Relaxed structures: CdSn5Te6

One point defect at a time was put into CdSn5Te6: Sn vacancy (site 2 of 3); Cd interstitial; H interstitial. The perfect cell has 36 atoms. Its lattice was held, and the atoms relaxed.

A neutral Sn vacancy (site 2 of 3) in CdSn5Te6 (C2/m), 36-atom cell, relaxed in r2SCAN:
35
Lattice="1.2897 -6.7038 7.3038 1.2897 6.7038 7.3038 -10.3134 0 7.2975" pbc="T T T"
Sn -1.289 -2.175 3.651
Te -0.033 -0.073 5.495
Te -3.867 2.211 5.479
Te 0 4.45 5.465
Te -3.764 -2.196 5.59
Cd -2.65 0.008 7.217
Sn -2.634 -4.368 7.275
Sn 1.274 -2.228 7.313
Sn -6.446 2.22 7.3
Cd -10.241 0.008 7.382
Te -1.289 -2.254 9.14
Te -5.096 0.024 9.108
Te -1.35 2.098 9.07
Te -9.024 2.211 9.12
Te -1.255 6.63 9.11
Sn -3.879 -6.645 10.904
Sn -3.913 -2.195 10.923
Sn -3.911 2.175 10.857
Sn -7.69 -4.529 11.046
Sn 0.001 -4.429 10.955
Sn 0.001 0.026 10.955
Sn -7.723 0.059 10.999
Sn -7.689 4.509 10.98
Te -6.506 -6.68 12.794
Te -6.417 -2.215 12.814
Te -2.624 -0.01 12.847
Te 1.352 2.098 12.84
Te -6.484 2.155 12.781
Sn -1.273 -2.228 14.596
Cd -5.156 0.092 14.603
Sn -8.968 2.336 14.628
Te -7.838 4.508 16.313
Te -3.895 -2.215 16.393
Te -7.688 -0.01 16.359
Te -3.828 2.155 16.426

A neutral Sn vacancy (site 2 of 3) in CdSn5Te6 (C2/m), 36-atom cell, relaxed in PBEsol:
35
Lattice="1.2723 -6.6192 7.215 1.2723 6.6192 7.215 -10.1742 0 7.2087" pbc="T T T"
Sn -1.272 -2.185 3.606
Te -0.041 -0.016 5.445
Te -3.803 2.191 5.429
Te 0.025 4.436 5.423
Te -3.761 -2.17 5.471
Cd -2.595 -0.036 7.148
Sn -2.588 -4.346 7.175
Sn 1.265 -2.209 7.214
Sn -6.359 2.171 7.211
Sn -2.535 4.411 7.214
Cd -10.123 -0.035 7.274
Te -1.296 -2.184 9.005
Te -5.031 0.013 8.977
Te -1.307 2.122 8.968
Te -1.23 6.603 8.983
Sn -3.841 -6.582 10.791
Sn 0.001 -4.395 10.821
Sn -3.848 -2.208 10.782
Sn -7.604 0.037 10.845
Sn 0.001 0.005 10.821
Sn -3.864 2.167 10.762
Sn -7.582 -4.452 10.874
Sn -7.597 4.411 10.855
Te -6.369 2.15 12.631
Te -6.414 -6.606 12.66
Te -6.335 -2.17 12.661
Te -2.597 0.002 12.683
Te 1.308 2.122 12.675
Cd -5.086 0.052 14.426
Sn -8.857 2.273 14.462
Te -7.642 -4.428 16.208
Te -3.837 -2.17 16.19
Te -7.576 0.002 16.169
Te -3.804 2.15 16.22
Te -7.684 4.449 16.166

A neutral Cd interstitial in CdSn5Te6 (C2/m), 36-atom cell, relaxed in r2SCAN:
37
Lattice="1.2897 -6.7038 7.3038 1.2897 6.7038 7.3038 -10.3134 0 7.2975" pbc="T T T"
Sn -1.108 -1.896 3.564
Sn -1.292 2.235 3.674
Te 0.008 0.006 5.502
Te -3.963 -2.034 5.628
Te 0.294 -4.614 5.745
Cd -2.626 -0.084 7.27
Sn -6.455 2.225 7.316
Cd -10.262 -0.079 7.37
Sn 1.272 2.215 7.371
Sn -2.696 -4.495 7.506
Te -1.411 2.07 8.71
Te -9.09 -2.16 9.104
Te -1.284 -2.237 9.1
Te -5.178 0.03 9.089
Te -8.989 2.255 9.146
Te -1.272 6.688 9.097
Sn 0.169 -0.267 10.848
Sn -4.118 2.199 10.873
Sn -3.885 -2.268 10.995
Sn -7.71 -0.016 10.983
Sn -7.724 4.386 10.971
Sn -3.927 6.689 10.98
Sn -7.734 -4.477 11.086
Cd -1.094 2.338 11.653
Te -2.597 -4.433 12.721
Te -6.454 -6.66 12.804
Te -6.414 -2.153 12.802
Te 1.32 -2.223 12.768
Te -2.76 0.011 12.825
Te -6.43 2.241 12.774
Sn -1.347 -2.26 14.542
Sn -8.966 -2.292 14.65
Cd -5.161 -0.044 14.633
Sn -5.154 4.461 14.593
Te -3.879 -2.175 16.407
Te -7.667 0.095 16.44
Te -3.936 2.234 16.376

A neutral Cd interstitial in CdSn5Te6 (C2/m), 36-atom cell, relaxed in PBEsol:
37
Lattice="1.2723 -6.6192 7.215 1.2723 6.6192 7.215 -10.1742 0 7.2087" pbc="T T T"
Sn -1.095 -1.921 3.565
Sn -1.256 2.229 3.625
Te -3.9 -2.022 5.522
Te 0.013 0.017 5.468
Te 0.05 4.407 5.451
Te 0.234 -4.532 5.615
Cd -2.579 -0.042 7.161
Cd -10.112 -0.041 7.283
Sn 1.281 2.214 7.288
Sn -2.622 -4.422 7.444
Te -1.365 2.049 8.72
Te -8.939 -2.154 9.001
Te -1.28 -2.197 8.993
Te -5.089 -0.022 8.97
Te -8.89 2.185 9.025
Te -1.239 6.59 8.988
Sn 0.179 -0.226 10.74
Sn -4.089 2.216 10.69
Sn -3.827 -2.255 10.824
Sn -7.604 0.003 10.831
Sn -7.625 4.362 10.824
Sn -7.624 -4.379 10.906
Cd -1.18 2.272 11.613
Te -6.397 -6.611 12.639
Te -2.544 -4.43 12.599
Te -6.363 2.187 12.638
Te -6.324 -2.153 12.656
Te -2.706 -0.052 12.663
Sn -5.089 -4.416 14.412
Sn -1.302 -2.22 14.381
Cd -5.104 0.014 14.404
Sn -5.109 4.416 14.396
Sn -8.843 -2.226 14.462
Te -3.859 -2.145 16.176
Te -7.531 0.051 16.231
Te -3.911 2.184 16.182
Sn -2.591 0.015 18.026

A neutral H interstitial in CdSn5Te6 (C2/m), 36-atom cell, relaxed in r2SCAN:
37
Lattice="1.2897 -6.7038 7.3038 1.2897 6.7038 7.3038 -10.3134 0 7.2975" pbc="T T T"
Te -2.487 0 1.765
Sn -1.284 -2.232 3.649
Sn -1.284 2.232 3.649
Sn -5.14 0 3.67
Te 0.012 0 5.432
Te -3.747 -2.183 5.463
Te -3.747 2.183 5.463
Sn -2.58 -4.454 7.325
Sn -6.44 -2.217 7.305
Cd -2.576 0 7.324
Sn -6.44 2.217 7.305
Sn -2.58 4.454 7.325
Te -5.08 -4.454 9.086
Te -1.218 -2.167 9.05
Te -5.049 0 9.066
Te -1.218 2.167 9.05
Te -5.08 4.454 9.086
Sn 0.256 0 10.764
Sn -3.88 -2.269 10.94
Sn -7.741 0 10.94
Sn -3.88 2.269 10.94
Sn -7.693 -4.413 10.981
Sn -7.693 4.413 10.981
H -1.258 0 11.88
Te -6.385 -2.235 12.704
Te 1.384 -2.155 12.713
Te -6.385 2.235 12.704
Te 1.384 2.155 12.713
Te -2.845 0 13.011
Sn -9.023 -2.273 14.571
Cd 2.555 0 14.618
Sn -9.023 2.273 14.571
Cd -5.201 0 14.708
Te -7.61 0 16.249
Te -7.699 -4.513 16.308
Te -7.699 4.513 16.308
Te -5.155 0 20.055

A neutral H interstitial in CdSn5Te6 (C2/m), 36-atom cell, relaxed in PBEsol:
37
Lattice="1.2723 -6.6192 7.215 1.2723 6.6192 7.215 -10.1742 0 7.2087" pbc="T T T"
Te -2.463 0 1.757
Sn -5.056 0 3.594
Te -3.734 -2.162 5.425
Te -0.002 0 5.392
Te -3.734 2.162 5.425
Sn -2.518 -4.395 7.213
Sn -6.322 -2.189 7.185
Cd -2.494 0 7.182
Sn -6.322 2.189 7.185
Sn -2.518 4.395 7.213
Te -1.239 -2.144 8.97
Te -4.977 0 8.962
Te -1.239 2.144 8.97
Sn 0.262 0 10.603
Sn 0.037 -4.401 10.792
Sn -7.577 -4.35 10.823
Sn -3.798 -2.25 10.788
Sn -7.593 0 10.776
Sn -3.798 2.25 10.788
Sn -7.577 4.35 10.823
Sn 0.037 4.401 10.792
H -1.238 0 11.767
Te -6.31 -2.189 12.599
Te 1.325 -2.136 12.596
Te 1.325 2.136 12.596
Te -6.31 2.189 12.599
Te -2.799 0 12.837
Sn -8.884 -2.245 14.362
Sn -8.884 2.245 14.362
Cd -5.143 0 14.511
Te -7.629 -4.456 16.149
Te -7.504 0 16.092
Te -7.629 4.456 16.149
Te -3.781 -2.201 16.202
Te -3.781 2.201 16.202
Te -5.116 0 19.835
Cd -7.613 0 21.619
